Hexagonal Co2InFeO5 from first principles

The starting structure is that of Zn2InGaO5 (P63/mmc), with Ga replaced by Fe, and Zn replaced by Co.

Method
VASP relaxed the atoms and the lattice in PBE+U, with PBE PAW potentials (O, Fe_pv, Co, In_d), a 520 eV cutoff, Gaussian smearing of 0.05 eV, U = 5.3 eV on Fe d, U = 3.32 eV on Co d and 8×8×1 k-points along the computed cell's own vectors. r2SCAN was run once at that geometry, with no U, from the same starting spins. The spins are collinear and spin–orbit coupling is left out, so no moment has an orbital part. An atom's moment is the part within a sphere round it, so the atoms' moments needn't add up to the cell's. In a test, such moments on V to Ni lay typically 0.2 to 0.4 μB from measured ordered moments. In a test, a search of spin orders like the one below ended with antiparallel spins for three in four known antiferromagnets, and with parallel ones for seven in eight ferromagnets.

Computing times, on virtual CPUs of a shared server
Method | k-points | Work | Runs | Total CPU time
PBE+U (VASP) | 8×8×1 | 1 cell of 18 atoms, relaxed | 12 | 2.2 h
r2SCAN (VASP) | 8×8×1 | 1 cell of 18 atoms, fixed geometry | 1 | 30 min
A total includes any relaxation, mostly from another method's geometry, and further runs for band edges, spin states, other properties or references, whose cells and meshes can differ.

The PBE+U formation energy is against the pure elements, each relaxed by the same method but with no U on Fe or Co. It includes the fitted corrections of Wang et al. (2021) that the Materials Project uses: −0.687 eV for each O, −2.256 eV for each Fe and −1.638 eV for each Co. In a test on known compounds, such values lay typically 0.05 eV per atom from measured enthalpies, and over 0.18 in one case of ten. It doesn't show whether the crystal is stable against other compounds.

Structure
The crystal is hexagonal (P63/mmc). Its 18-atom cell in fractional coordinates:
a, b, c = 3.378, 3.378, 22.517 Å; α, β, γ = 90°, 90°, 120°
O 0.3333 0.6667 0.548
O 0 0 0.6608
O 0.3333 0.6667 0.75
O 0 0 0.8392
O 0.3333 0.6667 0.952
O 0.6667 0.3333 0.048
O 0 0 0.1608
O 0.6667 0.3333 0.25
O 0 0 0.3392
O 0.6667 0.3333 0.452
Fe 0 0 0.75
Fe 0 0 0.25
Co 0.3333 0.6667 0.6358
Co 0.3333 0.6667 0.8642
Co 0.6667 0.3333 0.1358
Co 0.6667 0.3333 0.3641
In 0 0 0.5
In 0 0 0

Spin moments in μB, in the same order of atoms:
PBE+U: −0.03 −0.01 0.22 −0.01 −0.03 0.03 0.01 −0.22 0.01 0.03 4.30 −4.30 −2.69 −2.69 2.69 2.69 0.00 0.00
r2SCAN: −0.04 −0.07 0.30 −0.07 −0.04 0.04 0.07 −0.30 0.07 0.04 4.04 −4.04 −2.64 −2.64 2.64 2.64 0.00 0.00

Results
Property | Method and value
Net spin moment of the 18-atom cell | PBE+U gives 0.00 μB, r2SCAN gives 0.00 μB
Formation energy | PBE+U gives −1.588 eV/atom
Volume | PBE+U gives 12.36 Å³ per atom

In PBE+U the state given has antiparallel spins that cancel, and a gap at the computed k-points. Its spins started with sizes of 5 μB on Fe and 4 μB on Co. The crystal was first relaxed from a start with parallel spins, and two other patterns of signs were then tried at that geometry. The lower lay 29 meV per atom of Co or Fe below the first state, so it was relaxed in its turn and is the one given. The first had parallel spins, with a net moment of 22.00 μB for this cell. An order that wasn't tried may lie lower. The relaxation kept the symmetry of the atoms and their starting spins. Any distortions of under 0.02 Å were then averaged out.